Relaxed structures: CaZnSbH

In CaZnSbH, one Sb atom in 8 was replaced by Ge or Te. All runs used one cell of 32 atoms, in which the atoms and the lattice relaxed.

CaZnSbH (R-3m), relaxed in r2SCAN (our DFT code):
{"group": "R-3m", "cell": {"a": 4.357, "c": 30.583}, "sites": [["Ca", "3a", 0, 0, 0], ["Ca", "3b", 0, 0, 0.5], ["H", "6c", 0, 0, 0.1849], ["Sb", "6c", 0, 0, 0.398], ["Zn", "6c", 0, 0, 0.2404]]}

CaZnSbH (R-3m), relaxed in SOGGA (VASP):
{"group": "R-3m", "cell": {"a": 4.309, "c": 30.063}, "sites": [["Ca", "3a", 0, 0, 0], ["Ca", "3b", 0, 0, 0.5], ["H", "6c", 0, 0, 0.1835], ["Sb", "6c", 0, 0, 0.3975], ["Zn", "6c", 0, 0, 0.24]]}

CaZnSbH (R-3m), relaxed in r2SCAN+SOC (our DFT code):
{"group": "R-3m", "cell": {"a": 4.357, "c": 30.567}, "sites": [["Ca", "3a", 0, 0, 0], ["Ca", "3b", 0, 0, 0.5], ["H", "6c", 0, 0, 0.1849], ["Sb", "6c", 0, 0, 0.398], ["Zn", "6c", 0, 0, 0.2404]]}

Ge substituting for Sb in CaZnSbH (R-3m), 1 in 8, relaxed in r2SCAN (our DFT code):
{"group": "R3m", "cell": {"a": 8.62, "c": 30.642}, "sites": [["Ca", "3a", 0, 0, 0.4987], ["Ca", "3a", 0, 0, 0.9991], ["Ca", "9b", 0.012, 0.506, 0.0032], ["Ca", "9b", 0.1673, 0.3346, 0.8329], ["Ge", "3a", 0, 0, 0.3979], ["H", "3a", 0, 0, 0.1844], ["H", "3a", 0, 0, 0.814], ["H", "9b", 0.1674, 0.3348, 0.518], ["H", "9b", 0.1676, 0.3353, 0.1482], ["Sb", "3a", 0, 0, 0.6035], ["Sb", "9b", 0.167, 0.3339, 0.9353], ["Sb", "9b", 0.1688, 0.3376, 0.7316], ["Zn", "3a", 0, 0, 0.2396], ["Zn", "3a", 0, 0, 0.7585], ["Zn", "9b", 0.0022, 0.5011, 0.2399], ["Zn", "9b", 0.1776, 0.3552, 0.0924]]}

Ge substituting for Sb in CaZnSbH (R-3m), 1 in 8, relaxed in PBEsol (our DFT code):
{"group": "R3m", "cell": {"a": 8.545, "c": 30.195}, "sites": [["Ca", "3a", 0, 0, 0.001], ["Ca", "3a", 0, 0, 0.5013], ["Ca", "9b", 0.0011, 0.5006, 0.0005], ["Ca", "9b", 0.1728, 0.3455, 0.8299], ["Ge", "3a", 0, 0, 0.1022], ["H", "3a", 0, 0, 0.317], ["H", "3a", 0, 0, 0.6852], ["H", "9b", 0.0003, 0.5002, 0.6839], ["H", "9b", 0.001, 0.5005, 0.3165], ["Sb", "3a", 0, 0, 0.8956], ["Sb", "9b", 0.0011, 0.5006, 0.8977], ["Sb", "9b", 0.0053, 0.5027, 0.1023], ["Zn", "3a", 0, 0, 0.2611], ["Zn", "3a", 0, 0, 0.7416], ["Zn", "9b", 0.0214, 0.5107, 0.7404], ["Zn", "9b", 0.1678, 0.3356, 0.5938]]}

Ge substituting for Sb in CaZnSbH (R-3m), 1 in 8, relaxed in SOGGA (VASP):
{"group": "R3m", "cell": {"a": 8.526, "c": 30.124}, "sites": [["Ca", "3a", 0, 0, 0.0015], ["Ca", "3a", 0, 0, 0.5009], ["Ca", "9b", 0.0005, 0.5003, 0.5005], ["Ca", "9b", 0.1728, 0.3456, 0.3298], ["Ge", "3a", 0, 0, 0.6023], ["H", "3a", 0, 0, 0.1852], ["H", "3a", 0, 0, 0.8175], ["H", "9b", 0.0011, 0.5005, 0.1836], ["H", "9b", 0.0013, 0.5007, 0.8167], ["Sb", "3a", 0, 0, 0.3954], ["Sb", "9b", 0.0015, 0.5007, 0.3976], ["Sb", "9b", 0.006, 0.503, 0.6023], ["Zn", "3a", 0, 0, 0.2418], ["Zn", "3a", 0, 0, 0.7614], ["Zn", "9b", 0.0215, 0.5107, 0.2403], ["Zn", "9b", 0.1678, 0.3356, 0.0938]]}

Ge substituting for Sb in CaZnSbH (R-3m), 1 in 8, relaxed in r2SCAN+SOC (our DFT code):
{"group": "R3m", "cell": {"a": 8.615, "c": 30.685}, "sites": [["Ca", "3a", 0, 0, 0.0015], ["Ca", "3a", 0, 0, 0.5006], ["Ca", "9b", 0.0013, 0.5007, 0.0005], ["Ca", "9b", 0.173, 0.3459, 0.8298], ["Ge", "3a", 0, 0, 0.1019], ["H", "3a", 0, 0, 0.3156], ["H", "3a", 0, 0, 0.6861], ["H", "9b", 0.0016, 0.5008, 0.6852], ["H", "9b", 0.0016, 0.5008, 0.3155], ["Sb", "3a", 0, 0, 0.8966], ["Sb", "9b", 0.0005, 0.5002, 0.8982], ["Sb", "9b", 0.0044, 0.5022, 0.1016], ["Zn", "3a", 0, 0, 0.2605], ["Zn", "3a", 0, 0, 0.7415], ["Zn", "9b", 0.022, 0.511, 0.7409], ["Zn", "9b", 0.1678, 0.3356, 0.5937]]}

Te substituting for Sb in CaZnSbH (R-3m), 1 in 8, relaxed in r2SCAN (our DFT code):
{"group": "R3m", "cell": {"a": 8.685, "c": 30.778}, "sites": [["Ca", "3a", 0, 0, 0.5002], ["Ca", "3a", 0, 0, 0.9997], ["Ca", "9b", 0.0046, 0.5023, 0.5023], ["Ca", "9b", 0.1686, 0.3372, 0.3326], ["H", "3a", 0, 0, 0.3157], ["H", "3a", 0, 0, 0.6831], ["H", "9b", 0.0004, 0.5002, 0.3149], ["H", "9b", 0.0067, 0.5034, 0.6854], ["Sb", "3a", 0, 0, 0.8988], ["Sb", "9b", 0.0006, 0.5003, 0.8977], ["Sb", "9b", 0.1692, 0.3384, 0.4357], ["Te", "3a", 0, 0, 0.1016], ["Zn", "3a", 0, 0, 0.2603], ["Zn", "3a", 0, 0, 0.7381], ["Zn", "9b", 0.0012, 0.5006, 0.2596], ["Zn", "9b", 0.1762, 0.3525, 0.0728]]}

Te substituting for Sb in CaZnSbH (R-3m), 1 in 8, relaxed in PBEsol (our DFT code):
{"group": "R3m", "cell": {"a": 8.604, "c": 30.357}, "sites": [["Ca", "3a", 0, 0, 0.0004], ["Ca", "3a", 0, 0, 0.5003], ["Ca", "9b", 0.0025, 0.5013, 0.5007], ["Ca", "9b", 0.1686, 0.3371, 0.3309], ["H", "3a", 0, 0, 0.1834], ["H", "3a", 0, 0, 0.8186], ["H", "9b", 0.0007, 0.5004, 0.1839], ["H", "9b", 0.1696, 0.3391, 0.149], ["Sb", "3a", 0, 0, 0.6016], ["Sb", "9b", 0.0003, 0.5001, 0.6026], ["Sb", "9b", 0.0064, 0.5032, 0.3972], ["Te", "3a", 0, 0, 0.3983], ["Zn", "3a", 0, 0, 0.2396], ["Zn", "3a", 0, 0, 0.763], ["Zn", "9b", 0.0184, 0.5092, 0.7607], ["Zn", "9b", 0.1669, 0.3338, 0.5732]]}

Te substituting for Sb in CaZnSbH (R-3m), 1 in 8, relaxed in SOGGA (VASP):
{"group": "R3m", "cell": {"a": 8.584, "c": 30.267}, "sites": [["Ca", "3a", 0, 0, 0.0003], ["Ca", "3a", 0, 0, 0.5007], ["Ca", "9b", 0.0018, 0.5009, 0.0007], ["Ca", "9b", 0.1684, 0.3369, 0.8309], ["H", "3a", 0, 0, 0.3191], ["H", "3a", 0, 0, 0.6833], ["H", "9b", 0.0008, 0.5004, 0.6836], ["H", "9b", 0.1693, 0.3386, 0.6492], ["Sb", "3a", 0, 0, 0.1016], ["Sb", "9b", 0.0007, 0.5004, 0.1027], ["Sb", "9b", 0.0069, 0.5035, 0.8972], ["Te", "3a", 0, 0, 0.8983], ["Zn", "3a", 0, 0, 0.2633], ["Zn", "3a", 0, 0, 0.7398], ["Zn", "9b", 0.0175, 0.5088, 0.2606], ["Zn", "9b", 0.1669, 0.3338, 0.0731]]}

Te substituting for Sb in CaZnSbH (R-3m), 1 in 8, relaxed in r2SCAN+SOC (our DFT code):
{"group": "R3m", "cell": {"a": 8.685, "c": 30.773}, "sites": [["Ca", "3a", 0, 0, 0.0002], ["Ca", "3a", 0, 0, 0.4997], ["Ca", "9b", 0.0046, 0.5023, 0.0023], ["Ca", "9b", 0.1686, 0.3372, 0.8326], ["H", "3a", 0, 0, 0.1831], ["H", "3a", 0, 0, 0.8157], ["H", "9b", 0.0003, 0.5001, 0.8148], ["H", "9b", 0.0066, 0.5033, 0.1854], ["Sb", "3a", 0, 0, 0.3988], ["Sb", "9b", 0.0005, 0.5002, 0.3977], ["Sb", "9b", 0.1692, 0.3385, 0.9357], ["Te", "3a", 0, 0, 0.6016], ["Zn", "3a", 0, 0, 0.2381], ["Zn", "3a", 0, 0, 0.7603], ["Zn", "9b", 0.0011, 0.5005, 0.7596], ["Zn", "9b", 0.1763, 0.3526, 0.5728]]}
